Relaxed structures: Sn3Ge5Si4

One point defect at a time was put into Sn3Ge5Si4: Ge vacancy (site 5 of 5); Sn vacancy (next to 3 Ge and 1 Si). The perfect cell has 36 atoms. Its lattice was held, and the atoms relaxed.

Sn3Ge5Si4 (P3m1), relaxed in r2SCAN (VASP):
{"group": "P3m1", "cell": {"a": 4.098, "c": 20.378}, "sites": [["Ge", "1a", 0, 0, 0.1906], ["Ge", "1a", 0, 0, 0.3104], ["Ge", "1a", 0, 0, 0.5293], ["Ge", "1b", "1/3", "2/3", 0.4903], ["Ge", "1b", "1/3", "2/3", 0.6851], ["Si", "1a", 0, 0, 0.6483], ["Si", "1a", 0, 0, 0.9786], ["Si", "1b", "1/3", "2/3", 0.0124], ["Si", "1b", "1/3", "2/3", 0.8038], ["Sn", "1a", 0, 0, 0.8503], ["Sn", "1b", "1/3", "2/3", 0.1407], ["Sn", "1b", "1/3", "2/3", 0.3602]]}

A neutral Ge vacancy (site 5 of 5) in Sn3Ge5Si4 (P3m1), 36-atom cell, relaxed in r2SCAN (VASP):
{"group": "P31m", "cell": {"a": 7.098, "c": 20.378}, "sites": [["Ge", "1a", 0, 0, 0.4701], ["Ge", "1a", 0, 0, 0.7167], ["Ge", "2b", "1/3", "2/3", 0.473], ["Ge", "2b", "1/3", "2/3", 0.6916], ["Ge", "2b", "1/3", "2/3", 0.8123], ["Ge", "3c", 0, 0.6651, 0.3141], ["Ge", "3c", 0, 0.6699, 0.5127], ["Si", "1a", 0, 0, 0.0212], ["Si", "1a", 0, 0, 0.3507], ["Si", "2b", "1/3", "2/3", 0.015], ["Si", "2b", "1/3", "2/3", 0.3529], ["Si", "3c", 0, 0.6641, 0.1947], ["Si", "3c", 0, 0.672, 0.9828], ["Sn", "1a", 0, 0, 0.1494], ["Sn", "2b", "1/3", "2/3", 0.1449], ["Sn", "3c", 0, 0.6864, 0.6447], ["Sn", "3c", 0, 0.7322, 0.8519]]}

A neutral Ge vacancy (site 5 of 5) in Sn3Ge5Si4 (P3m1), 36-atom cell, relaxed in PBEsol (GPAW):
{"group": "P31m", "cell": {"a": 7.079, "c": 20.369}, "sites": [["Ge", "1a", 0, 0, 0.4698], ["Ge", "1a", 0, 0, 0.7259], ["Ge", "2b", "1/3", "2/3", 0.4744], ["Ge", "2b", "1/3", "2/3", 0.6912], ["Ge", "2b", "1/3", "2/3", 0.8123], ["Ge", "3c", 0, 0.6645, 0.3141], ["Ge", "3c", 0, 0.6715, 0.5138], ["Si", "1a", 0, 0, 0.0203], ["Si", "1a", 0, 0, 0.3499], ["Si", "2b", "1/3", "2/3", 0.0135], ["Si", "2b", "1/3", "2/3", 0.3535], ["Si", "3c", 0, 0.6634, 0.194], ["Si", "3c", 0, 0.6727, 0.9814], ["Sn", "1a", 0, 0, 0.1487], ["Sn", "2b", "1/3", "2/3", 0.1435], ["Sn", "3c", 0, 0.6949, 0.646], ["Sn", "3c", 0, 0.7321, 0.8503]]}

A neutral Sn vacancy (next to 3 Ge and 1 Si) in Sn3Ge5Si4 (P3m1), 36-atom cell, relaxed in r2SCAN (VASP):
35
Lattice="0 7.0983 0 -6.1473 -3.5491 0 0 0 20.3781" pbc="T T T"
Si -2.061 3.517 0.242
Si -0.015 7.067 0.242
Si -4.112 -0.035 0.286
Sn -4.112 0.042 2.924
Sn -0.013 0.045 2.892
Sn -2.063 3.594 2.892
Si -4.112 -2.324 3.891
Si -2.054 1.239 3.898
Si -0.022 4.788 3.898
Ge -4.112 -2.252 6.324
Ge -2.052 1.311 6.344
Ge -0.024 4.86 6.344
Si -6.147 -3.412 7.145
Si -4.112 0.123 7.072
Si -2.077 3.687 7.145
Ge -4.112 0.191 9.497
Ge -6.141 -3.343 9.614
Ge -2.083 3.756 9.614
Ge -6.142 1.363 10.377
Ge -2.081 1.363 10.377
Ge -4.112 -2.093 10.499
Sn -5.883 1.15 13.053
Sn -2.341 1.15 13.053
Sn -4.112 -1.52 13.343
Ge -6.082 -3.384 13.963
Ge -2.141 3.714 13.963
Ge -4.112 -0.337 16.136
Ge -6.034 3.526 16.433
Ge -2.189 3.526 16.433
Sn -6.092 1.042 17.272
Sn -2.131 1.042 17.272
Ge -4.112 4.69 17.426
Si -6.141 1.137 19.931
Si -2.083 1.137 19.931
Si -4.112 4.701 19.89
